Relaxed structures: W3Ir

In W3Ir, a fraction x of the Ir atoms was replaced by Pd. Every composition used one cell of 8 atoms with 2 of these sites, and the atoms and the lattice relaxed.

W3Ir (Pm-3n), relaxed in optB88-vdW (VASP):
{"group": "Pm-3n", "cell": {"a": 5.025}, "sites": [["Ir", "2a", 0, 0, 0], ["W", "6c", 0, 0.5, 0.25]]}

W3Ir (Pm-3n), relaxed in OFR2 (VASP):
{"group": "Pm-3n", "cell": {"a": 4.978}, "sites": [["Ir", "2a", 0, 0, 0], ["W", "6c", 0, 0.5, 0.25]]}

W3Ir (Pm-3n), relaxed in LAK (VASP):
{"group": "Pm-3n", "cell": {"a": 5.009}, "sites": [["Ir", "2a", 0, 0, 0], ["W", "6c", 0, 0.5, 0.25]]}

W3Ir (Pm-3n), relaxed in HSE06 (VASP):
{"group": "Pm-3n", "cell": {"a": 4.977}, "sites": [["Ir", "2a", 0, 0, 0], ["W", "6c", 0, 0.5, 0.25]]}

W3Ir (Pm-3n), relaxed in vdW-DF-C09 (SIESTA):
{"group": "Pm-3n", "cell": {"a": 4.986}, "sites": [["Ir", "2a", 0, 0, 0], ["W", "6c", 0, 0.5, 0.25]]}

W6PdIr (Pm-3), relaxed in PBEsol (GPAW):
{"group": "Pm-3", "cell": {"a": 4.974}, "sites": [["Ir", "1b", 0.5, 0.5, 0.5], ["Pd", "1a", 0, 0, 0], ["W", "6f", 0, 0.5, 0.2517]]}

W6PdIr (Pm-3), relaxed in optB88-vdW (VASP):
{"group": "Pm-3", "cell": {"a": 5.028}, "sites": [["Ir", "1b", 0.5, 0.5, 0.5], ["Pd", "1a", 0, 0, 0], ["W", "6f", 0, 0.5, 0.2517]]}

W6PdIr (Pm-3), relaxed in OFR2 (VASP):
{"group": "Pm-3", "cell": {"a": 4.981}, "sites": [["Ir", "1b", 0.5, 0.5, 0.5], ["Pd", "1a", 0, 0, 0], ["W", "6f", 0, 0.5, 0.2517]]}

W6PdIr (Pm-3), relaxed in LAK (VASP):
{"group": "Pm-3", "cell": {"a": 5.023}, "sites": [["Ir", "1b", 0.5, 0.5, 0.5], ["Pd", "1a", 0, 0, 0], ["W", "6f", 0, 0.5, 0.2544]]}

W6PdIr (Pm-3), relaxed in HSE06 (VASP):
{"group": "Pm-3", "cell": {"a": 4.982}, "sites": [["Ir", "1b", 0.5, 0.5, 0.5], ["Pd", "1a", 0, 0, 0], ["W", "6f", 0, 0.5, 0.2517]]}

W6PdIr (Pm-3), relaxed in vdW-DF-C09 (SIESTA):
{"group": "Pm-3", "cell": {"a": 4.988}, "sites": [["Ir", "1b", 0.5, 0.5, 0.5], ["Pd", "1a", 0, 0, 0], ["W", "6f", 0, 0.5, 0.2514]]}

W3Pd (Pm-3n), relaxed in PBEsol (GPAW):
{"group": "Pm-3n", "cell": {"a": 4.975}, "sites": [["Pd", "2a", 0, 0, 0], ["W", "6c", 0, 0.5, 0.25]]}

W3Pd (Pm-3n), relaxed in LAK (VASP):
{"group": "Pm-3n", "cell": {"a": 5.029}, "sites": [["Pd", "2a", 0, 0, 0], ["W", "6c", 0, 0.5, 0.25]]}
